Relaxed structures: Ti3Pd5

In Ti3Pd5, a fraction x of the Ti atoms was replaced by Zr. Every composition used one cell of 16 atoms with 6 of these sites, and the atoms and the lattice relaxed.

Ti3Pd5 (P4/mmm), relaxed in r2SCAN+D3(BJ):
{"group": "P4/mmm", "cell": {"a": 3.255, "c": 11.379}, "sites": [["Pd", "1b", 0, 0, 0.5], ["Pd", "2g", 0, 0, 0.2575], ["Pd", "2h", 0.5, 0.5, 0.1197], ["Ti", "1a", 0, 0, 0], ["Ti", "2h", 0.5, 0.5, 0.3633]]}

ZrTi2Pd5 (Imm2), relaxed in PBEsol:
{"group": "Imm2", "cell": {"a": 4.7, "b": 4.703, "c": 22.813}, "sites": [["Pd", "2a", 0, 0, 0.1286], ["Pd", "2a", 0, 0, 0.2521], ["Pd", "2a", 0, 0, 0.3719], ["Pd", "2a", 0, 0, 0.6265], ["Pd", "2a", 0, 0, 0.7507], ["Pd", "2a", 0, 0, 0.8699], ["Pd", "2b", 0, 0.5, 0.0591], ["Pd", "2b", 0, 0.5, 0.4382], ["Pd", "2b", 0, 0.5, 0.5615], ["Pd", "2b", 0, 0.5, 0.9373], ["Ti", "2a", 0, 0, 0.4996], ["Ti", "2b", 0, 0.5, 0.3214], ["Ti", "2b", 0, 0.5, 0.6813], ["Ti", "2b", 0, 0.5, 0.8186], ["Zr", "2a", 0, 0, 0.9994], ["Zr", "2b", 0, 0.5, 0.1841]]}

Zr2TiPd5 (I4/mmm), relaxed in PBEsol:
{"group": "I4/mmm", "cell": {"a": 4.784, "c": 23.0}, "sites": [["Pd", "4d", 0, 0.5, 0.25], ["Pd", "4e", 0, 0, 0.0615], ["Pd", "4e", 0, 0, 0.437], ["Pd", "8g", 0, 0.5, 0.1282], ["Ti", "4e", 0, 0, 0.3215], ["Zr", "4c", 0, 0.5, 0], ["Zr", "4e", 0, 0, 0.184]]}

Zr2TiPd5 (I4/mmm), relaxed in r2SCAN+D3(BJ):
{"group": "I4/mmm", "cell": {"a": 4.787, "c": 23.113}, "sites": [["Pd", "4d", 0, 0.5, 0.25], ["Pd", "4e", 0, 0, 0.0614], ["Pd", "4e", 0, 0, 0.4371], ["Pd", "8g", 0, 0.5, 0.1283], ["Ti", "4e", 0, 0, 0.3216], ["Zr", "4c", 0, 0.5, 0], ["Zr", "4e", 0, 0, 0.1841]]}

Zr5TiPd10 (I4mm), relaxed in PBEsol:
{"group": "I4mm", "cell": {"a": 4.822, "c": 23.102}, "sites": [["Pd", "2a", 0, 0, 0.06], ["Pd", "2a", 0, 0, 0.4389], ["Pd", "2a", 0, 0, 0.5612], ["Pd", "2a", 0, 0, 0.9363], ["Pd", "4b", 0, 0.5, 0.1262], ["Pd", "4b", 0, 0.5, 0.2511], ["Pd", "4b", 0, 0.5, 0.3724], ["Ti", "2a", 0, 0, 0.8219], ["Zr", "2a", 0, 0, 0.1806], ["Zr", "2a", 0, 0, 0.3192], ["Zr", "2a", 0, 0, 0.6836], ["Zr", "4b", 0, 0.5, 0.4995]]}
